Relaxed structures: CsBr

The crystal structure of CsBr was changed from CsCl type to rocksalt or wurtzite. The composition was held, and the atoms and the lattice relaxed within each structure's symmetry.

CsBr (Pm-3m), relaxed in WC (SIESTA):
{"group": "Pm-3m", "cell": {"a": 4.222}, "sites": [["Br", "1b", 0.5, 0.5, 0.5], ["Cs", "1a", 0, 0, 0]]}

CsBr (Fm-3m), relaxed in WC (SIESTA):
{"group": "Fm-3m", "cell": {"a": 7.18}, "sites": [["Br", "4b", 0, 0, 0.5], ["Cs", "4a", 0, 0, 0]]}

CsBr (P63/mmc), relaxed in PBEsol (VASP):
{"group": "P6_3/mmc", "cell": {"a": 6.108, "c": 7.148}, "sites": [["Br", "2c", "1/3", "2/3", 0.25], ["Cs", "2d", "1/3", "2/3", 0.75]]}

CsBr (P63/mmc), relaxed in PBE (ABINIT):
{"group": "P6_3/mmc", "cell": {"a": 6.246, "c": 7.324}, "sites": [["Br", "2c", "1/3", "2/3", 0.25], ["Cs", "2d", "1/3", "2/3", 0.75]]}

CsBr (P63/mmc), relaxed in WC (SIESTA):
{"group": "P6_3/mmc", "cell": {"a": 6.066, "c": 7.11}, "sites": [["Br", "2c", "1/3", "2/3", 0.25], ["Cs", "2d", "1/3", "2/3", 0.75]]}
